Relaxed structures: CrSnO4

Films of CrSnO4 with (100) faces were cut to different thicknesses. Each has the bulk's composition, and bare surfaces. Indices refer to the conventional cell of the ordered crystal (Cmmm). On the tetragonal axes of the simpler crystal in which Cr and Sn aren't told apart, (100) is of the type {110}. The in-plane lattice was held at the bulk's, and all atoms relaxed.

The (100) surface of CrSnO4 (Cmmm), 6.5 Å film, spin-polarized, relaxed in PBEsol (VASP):
12
Lattice="6.5368 0 0 0 3.0541 0 0 0 18.9418" pbc="T T F"
O 3.268 0 6.334
Sn 3.268 1.527 7.549
O 1.157 1.527 7.85
O 5.38 1.527 7.85
Cr 0 0 8.115
O 3.268 0 9.082
O 0 0 9.86
Cr 3.268 0 10.827
O 2.112 1.527 11.092
O 4.425 1.527 11.092
Sn 0 1.527 11.393
O 0 0 12.608

The (100) surface of CrSnO4 (Cmmm), 9.8 Å film, spin-polarized, relaxed in PBEsol (VASP):
18
Lattice="6.5368 0 0 0 3.0541 0 0 0 22.1925" pbc="T T F"
O 3.268 0 6.498
Sn 3.268 1.527 7.726
O 1.143 1.527 7.799
O 5.394 1.527 7.799
Cr 0 0 7.944
O 3.268 0 9.256
O 0 0 9.761
Cr 3.268 0 11.096
Sn 0 1.527 11.096
O 2.066 1.527 11.096
O 4.471 1.527 11.096
O 0 0 12.431
O 3.268 0 12.937
Cr 0 0 14.248
O 1.143 1.527 14.393
O 5.394 1.527 14.393
Sn 3.268 1.527 14.467
O 3.268 0 15.695

The (100) surface of CrSnO4 (Cmmm), 13.0 Å film, spin-polarized, relaxed in PBEsol (VASP):
24
Lattice="6.5368 0 0 0 3.0541 0 0 0 25.4433" pbc="T T F"
O 3.268 0 6.393
Sn 3.268 1.527 7.617
O 1.146 1.527 7.824
O 5.39 1.527 7.824
Cr 0 0 8.027
O 3.268 0 9.133
O 0 0 9.817
Cr 3.268 0 10.933
O 2.081 1.527 11.034
O 4.456 1.527 11.034
Sn 0 1.527 11.221
O 0 0 12.519
O 3.268 0 12.924
Sn 3.268 1.527 14.222
O 1.188 1.527 14.41
O 5.349 1.527 14.41
Cr 0 0 14.51
O 3.268 0 15.626
O 0 0 16.31
Cr 3.268 0 17.416
O 2.122 1.527 17.619
O 4.415 1.527 17.619
Sn 0 1.527 17.826
O 0 0 19.051
